Computed properties of Li4Au2AgAl (R-3m)

The starting structure is that of Li2AuZn (Fm-3m), with Zn replaced by equal parts of Ag and Al in one ordered arrangement.

How was it computed?
The geometry is from PBEsol (VASP, 520 eV cutoff) under symmetry constraints. Values from the machine-learned potential MACE-MPA-0 follow a separate relaxation.

Computing times, on virtual CPUs of a shared server
Method | k-points | One run
PBEsol (VASP) | 10×10×10 | 2.4 min on 1 CPU
r2SCAN (VASP) | 10×10×10 | 6.7 min on 1 CPU
MACE-MPA-0 | n/a | under 1 s on 1 CPU
One run is the wall time to compute the 8-atom cell from scratch, at fixed geometry with those k-points, plus any analysis of its bands, orbitals and charges, which differs between methods.

A machine-learned potential finds that this structure, once disturbed, distorts and gains at least 23 meV per atom. The density of states is a broadened average over interpolated bands, and can be 20% or more from the value at the Fermi level itself.

What does the calculation predict?
Method | Formation energy (eV/atom) | Volume per atom (Å³) | Bulk modulus (GPa) | Density of states at E_F (states/eV per atom)
PBEsol | −0.369 | 14.31 | n/a | 0.32
MACE-MPA-0 | −0.395 | 15.16 | 53 | n/a

It has no band gap in PBEsol.

What is known of its stability?
At 0 K, MACE-MPA-0 finds no imaginary vibration in a supercell of 32 atoms.

Where are the atoms?
The crystal is trigonal (R-3m). Its primitive cell in JSON:
{"lattice_angstrom": [[-4.3239, 0.0, 0.0], [2.162, -3.7446, 0.0], [2.162, 1.2482, 7.0712]], "species": ["Li", "Li", "Li", "Li", "Al", "Ag", "Au", "Au"], "fractional": [[0.7576, 0.3788, 0.1363], [0.2566, 0.1283, 0.3849], [0.7434, 0.8717, 0.6151], [0.2424, 0.6212, 0.8637], [0.0, 0.0, 0.0], [0.0, 0.5, 0.5], [0.4876, 0.7438, 0.2313], [0.5124, 0.2562, 0.7687]]}